Relaxed structures: Hf3ZrBi2P2

In Hf3ZrBi2P2, every Hf atom was replaced by Ti or Nb. Each began in the structure of Hf3ZrBi2P2, and the atoms and the lattice relaxed within its symmetry.

Hf3ZrBi2P2 (P3m1), relaxed in PBEsol (our DFT code):
{"group": "P3m1", "cell": {"a": 3.798, "c": 13.371}, "sites": [["Bi", "1a", 0, 0, 0.6497], ["Bi", "1b", "1/3", "2/3", 0.152], ["Hf", "1a", 0, 0, 0.0005], ["Hf", "1a", 0, 0, 0.3032], ["Hf", "1b", "1/3", "2/3", 0.4982], ["P", "1c", "2/3", "1/3", 0.4007], ["P", "1c", "2/3", "1/3", 0.9039], ["Zr", "1b", "1/3", "2/3", 0.8033]]}

Hf3ZrBi2P2 (P3m1), relaxed in OFR2 (VASP):
{"group": "P3m1", "cell": {"a": 3.818, "c": 13.31}, "sites": [["Bi", "1a", 0, 0, 0.6491], ["Bi", "1b", "1/3", "2/3", 0.1522], ["Hf", "1a", 0, 0, 0.0015], ["Hf", "1a", 0, 0, 0.3025], ["Hf", "1b", "1/3", "2/3", 0.4986], ["P", "1c", "2/3", "1/3", 0.4005], ["P", "1c", "2/3", "1/3", 0.9045], ["Zr", "1b", "1/3", "2/3", 0.8026]]}

Hf3ZrBi2P2 (P3m1), relaxed in r2SCAN+SOC (our DFT code):
{"group": "P3m1", "cell": {"a": 3.843, "c": 13.374}, "sites": [["Bi", "1a", 0, 0, 0.6492], ["Bi", "1b", "1/3", "2/3", 0.1521], ["Hf", "1a", 0, 0, 0.0008], ["Hf", "1a", 0, 0, 0.3031], ["Hf", "1b", "1/3", "2/3", 0.498], ["P", "1c", "2/3", "1/3", 0.4005], ["P", "1c", "2/3", "1/3", 0.9045], ["Zr", "1b", "1/3", "2/3", 0.8033]]}

Hf3ZrBi2P2 (P3m1), relaxed in HSE06 (our DFT code):
{"group": "P3m1", "cell": {"a": 3.83, "c": 13.395}, "sites": [["Bi", "1a", 0, 0, 0.6501], ["Bi", "1b", "1/3", "2/3", 0.1518], ["Hf", "1a", 0, 0, 0.0005], ["Hf", "1a", 0, 0, 0.3028], ["Hf", "1b", "1/3", "2/3", 0.4989], ["P", "1c", "2/3", "1/3", 0.4008], ["P", "1c", "2/3", "1/3", 0.9035], ["Zr", "1b", "1/3", "2/3", 0.8032]]}

Hf3ZrBi2P2 (P3m1), relaxed in AM05 (SIESTA):
{"group": "P3m1", "cell": {"a": 3.804, "c": 13.392}, "sites": [["Bi", "1a", 0, 0, 0.6494], ["Bi", "1b", "1/3", "2/3", 0.1521], ["Hf", "1a", 0, 0, 0.0001], ["Hf", "1a", 0, 0, 0.3038], ["Hf", "1b", "1/3", "2/3", 0.4974], ["P", "1c", "2/3", "1/3", 0.4006], ["P", "1c", "2/3", "1/3", 0.904], ["Zr", "1b", "1/3", "2/3", 0.8041]]}

Ti3ZrBi2P2 (P3m1), relaxed in HSE06 (our DFT code):
{"group": "P3m1", "cell": {"a": 3.699, "c": 12.962}, "sites": [["Bi", "1a", 0, 0, 0.6394], ["Bi", "1b", "1/3", "2/3", 0.1547], ["P", "1c", "2/3", "1/3", 0.3982], ["P", "1c", "2/3", "1/3", 0.9141], ["Ti", "1a", 0, 0, 0.0038], ["Ti", "1a", 0, 0, 0.3059], ["Ti", "1b", "1/3", "2/3", 0.4904], ["Zr", "1b", "1/3", "2/3", 0.8051]]}

Nb3ZrBi2P2 (P3m1), relaxed in PBEsol (our DFT code):
{"group": "P3m1", "cell": {"a": 3.715, "c": 13.184}, "sites": [["Bi", "1a", 0, 0, 0.6438], ["Bi", "1b", "1/3", "2/3", 0.1543], ["Nb", "1a", 0, 0, 0.3113], ["Nb", "1a", 0, 0, 0.9978], ["Nb", "1b", "1/3", "2/3", 0.49], ["P", "1c", "2/3", "1/3", 0.4], ["P", "1c", "2/3", "1/3", 0.9084], ["Zr", "1b", "1/3", "2/3", 0.8061]]}

Nb3ZrBi2P2 (P3m1), relaxed in OFR2 (VASP):
{"group": "P3m1", "cell": {"a": 3.749, "c": 13.068}, "sites": [["Bi", "1a", 0, 0, 0.6438], ["Bi", "1b", "1/3", "2/3", 0.1544], ["Nb", "1a", 0, 0, 0.311], ["Nb", "1a", 0, 0, 0.9982], ["Nb", "1b", "1/3", "2/3", 0.4898], ["P", "1c", "2/3", "1/3", 0.3999], ["P", "1c", "2/3", "1/3", 0.9087], ["Zr", "1b", "1/3", "2/3", 0.8056]]}

Nb3ZrBi2P2 (P3m1), relaxed in r2SCAN+SOC (our DFT code):
{"group": "P3m1", "cell": {"a": 3.776, "c": 13.106}, "sites": [["Bi", "1a", 0, 0, 0.644], ["Bi", "1b", "1/3", "2/3", 0.1543], ["Nb", "1a", 0, 0, 0.3116], ["Nb", "1a", 0, 0, 0.9974], ["Nb", "1b", "1/3", "2/3", 0.4891], ["P", "1c", "2/3", "1/3", 0.3998], ["P", "1c", "2/3", "1/3", 0.9089], ["Zr", "1b", "1/3", "2/3", 0.8064]]}

Nb3ZrBi2P2 (P3m1), relaxed in HSE06 (our DFT code):
{"group": "P3m1", "cell": {"a": 3.742, "c": 13.073}, "sites": [["Bi", "1a", 0, 0, 0.6436], ["Bi", "1b", "1/3", "2/3", 0.1543], ["Nb", "1a", 0, 0, 0.311], ["Nb", "1a", 0, 0, 0.9981], ["Nb", "1b", "1/3", "2/3", 0.4895], ["P", "1c", "2/3", "1/3", 0.3995], ["P", "1c", "2/3", "1/3", 0.9088], ["Zr", "1b", "1/3", "2/3", 0.8066]]}

Nb3ZrBi2P2 (P3m1), relaxed in AM05 (SIESTA):
{"group": "P3m1", "cell": {"a": 3.72, "c": 13.251}, "sites": [["Bi", "1a", 0, 0, 0.6438], ["Bi", "1b", "1/3", "2/3", 0.1542], ["Nb", "1a", 0, 0, 0.3119], ["Nb", "1a", 0, 0, 0.997], ["Nb", "1b", "1/3", "2/3", 0.4896], ["P", "1c", "2/3", "1/3", 0.4], ["P", "1c", "2/3", "1/3", 0.9082], ["Zr", "1b", "1/3", "2/3", 0.8068]]}

Ti3ZrBi2P2 (P3m1), held on the lattice of Hf3ZrBi2P2, relaxed in r2SCAN (our DFT code):
{"group": "P3m1", "cell": {"a": 3.846, "c": 13.391}, "sites": [["Bi", "1a", 0, 0, 0.641], ["Bi", "1b", "1/3", "2/3", 0.1544], ["P", "1c", "2/3", "1/3", 0.3989], ["P", "1c", "2/3", "1/3", 0.912], ["Ti", "1a", 0, 0, 0.001], ["Ti", "1a", 0, 0, 0.308], ["Ti", "1b", "1/3", "2/3", 0.4898], ["Zr", "1b", "1/3", "2/3", 0.8063]]}

Ti3ZrBi2P2 (P3m1), held on the lattice of Hf3ZrBi2P2, relaxed in PBEsol (our DFT code):
{"group": "P3m1", "cell": {"a": 3.798, "c": 13.37}, "sites": [["Bi", "1a", 0, 0, 0.6406], ["Bi", "1b", "1/3", "2/3", 0.1544], ["P", "1c", "2/3", "1/3", 0.3988], ["P", "1c", "2/3", "1/3", 0.9126], ["Ti", "1a", 0, 0, 0.0005], ["Ti", "1a", 0, 0, 0.3089], ["Ti", "1b", "1/3", "2/3", 0.4886], ["Zr", "1b", "1/3", "2/3", 0.8071]]}

Ti3ZrBi2P2 (P3m1), held on the lattice of Hf3ZrBi2P2, relaxed in HSE06 (our DFT code):
{"group": "P3m1", "cell": {"a": 3.83, "c": 13.394}, "sites": [["Bi", "1a", 0, 0, 0.6402], ["Bi", "1b", "1/3", "2/3", 0.1542], ["P", "1c", "2/3", "1/3", 0.3988], ["P", "1c", "2/3", "1/3", 0.9128], ["Ti", "1a", 0, 0, 0.3095], ["Ti", "1a", 0, 0, 0], ["Ti", "1b", "1/3", "2/3", 0.4881], ["Zr", "1b", "1/3", "2/3", 0.808]]}
